Relaxed structures: CrNiAs

In CrNiAs, one As atom in 9 (next to 3 Cr and 6 Ni) was replaced by Si, P or Ga. All runs used one cell of 27 atoms, in which the atoms and the lattice relaxed.

CrNiAs (P-62m), spin-polarized, relaxed in PBE:
{"group": "P-62m", "cell": {"a": 6.215, "c": 3.624}, "sites": [["As", "1b", 0, 0, 0.5], ["As", "2c", "1/3", "2/3", 0], ["Cr", "3g", 0, 0.4046, 0.5], ["Ni", "3f", 0, 0.7447, 0]]}

Si substituting for As (next to 3 Cr and 6 Ni) in CrNiAs (P-62m), 1 in 9, spin-polarized, relaxed in PBE:
{"group": "R3m", "cell": {"a": 10.693, "c": 10.874}, "sites": [["As", "3a", 0, 0, 0.4985], ["As", "3a", 0, 0, 0.8348], ["As", "18c", 0.0002, 0.3338, 0.6667], ["Cr", "9b", 0.0623, 0.5312, 0.5002], ["Cr", "9b", 0.063, 0.5315, 0.1667], ["Cr", "9b", 0.0631, 0.5316, 0.8331], ["Ni", "9b", 0.1666, 0.0833, 0.0049], ["Ni", "9b", 0.1667, 0.0833, 0.328], ["Ni", "9b", 0.1694, 0.0847, 0.667], ["Si", "3a", 0, 0, 0.1666]]}

P substituting for As (next to 3 Cr and 6 Ni) in CrNiAs (P-62m), 1 in 9, spin-polarized, relaxed in PBE:
{"group": "R3m", "cell": {"a": 10.714, "c": 10.813}, "sites": [["As", "3a", 0, 0, 0.4987], ["As", "3a", 0, 0, 0.8341], ["As", "18c", 0.0003, 0.3343, 0.6667], ["Cr", "9b", 0.0632, 0.5316, 0.1668], ["Cr", "9b", 0.0648, 0.5324, 0.5002], ["Cr", "9b", 0.0685, 0.5343, 0.8332], ["Ni", "9b", 0.166, 0.083, 0.0071], ["Ni", "9b", 0.1663, 0.0832, 0.3268], ["Ni", "9b", 0.1707, 0.0853, 0.6659], ["P", "3a", 0, 0, 0.167]]}

Ga substituting for As (next to 3 Cr and 6 Ni) in CrNiAs (P-62m), 1 in 9, spin-polarized, relaxed in PBE:
{"group": "R3m", "cell": {"a": 10.722, "c": 10.947}, "sites": [["As", "3a", 0, 0, 0.4995], ["As", "3a", 0, 0, 0.834], ["As", "18c", 0.0002, 0.3334, 0.6668], ["Cr", "9b", 0.0579, 0.529, 0.8338], ["Cr", "9b", 0.059, 0.5295, 0.5], ["Cr", "9b", 0.0622, 0.5311, 0.1665], ["Ga", "3a", 0, 0, 0.166], ["Ni", "9b", 0.1686, 0.0843, 0.6677], ["Ni", "9b", 0.1687, 0.0844, 0.3341], ["Ni", "9b", 0.1687, 0.0844, 0.9978]]}
